Trigonal Y2Mn12As7 from first principles

The starting structure is that of Y2Rh12P7 (P-3), with Rh replaced by Mn, and P replaced by As.

Method
VASP relaxed the atoms and the lattice in PBE, with PBE PAW potentials (Mn_pv, As, Y_sv), a 520 eV cutoff, Gaussian smearing of 0.1 eV and 3×3×7 k-points along the computed cell's own vectors. The spins are collinear and spin–orbit coupling is left out, so no moment has an orbital part. An atom's moment is the part within a sphere round it, so the atoms' moments needn't add up to the cell's. In a test, such moments on V to Ni lay typically 0.2 to 0.4 μB from measured ordered moments. In a test, a search of spin orders like the one below ended with antiparallel spins for three in four known antiferromagnets, and with parallel ones for seven in eight ferromagnets.

Computing times, on virtual CPUs of a shared Intel Xeon server
Method | k-points | Work | Runs | Total CPU time
PBE (VASP) | 3×3×7 | 1 cell of 21 atoms, relaxed | 4 | 5.3 h
A total includes any relaxation, mostly from another method's geometry, and further runs for band edges, spin states, other properties or references, whose cells and meshes can differ.

A machine-learned potential finds that the relaxed structure, once disturbed, distorts and gains about 33 meV per atom or more. The PBE formation energy is against the pure elements, each relaxed by the same method, and has no fitted corrections. In a test on known compounds, such values lay typically 0.05 eV per atom from measured enthalpies, and over 0.18 in one case of ten. It doesn't show whether the crystal is stable against other compounds.

Structure
The crystal is trigonal, P-3 (No. 147), with a = 9.921 Å, c = 3.665 Å. These and the sites are of the conventional cell, and the computed one has 21 atoms.

Element | Site | Position | Spin moment in PBE (μB)
Mn | 6g | 0.4310, 0.0458, 0.2498 | 2.10
Mn | 6g | 0.1579, 0.2646, 0.2493 | 2.79
As | 1a | 0, 0, 0 | −0.15
As | 6g | 0.4205, 0.2892, 0.2510 | −0.08
Y | 2d | 1/3, 2/3, 0.2495 | −0.13

Results
Property | Method and value
Net spin moment of the 21-atom cell | PBE gives 28.89 μB
Formation energy | PBE gives −0.344 eV/atom
Volume | PBE gives 14.88 Å³ per atom

In PBE the state given has parallel spins, and no gap or one of under 0.1 eV. Its spins started with sizes of 4 μB on Mn. The crystal was first relaxed from a start with parallel spins, and two other patterns of signs were then tried at that geometry. The first state is the one given. The nearest other had antiparallel spins that don't cancel, with a net moment of 25.76 μB for this cell, and lay 27 meV per atom of Mn above it. An order that wasn't tried may lie lower. The relaxation kept the symmetry of the atoms and their starting spins. Any distortions of under 0.02 Å were then averaged out.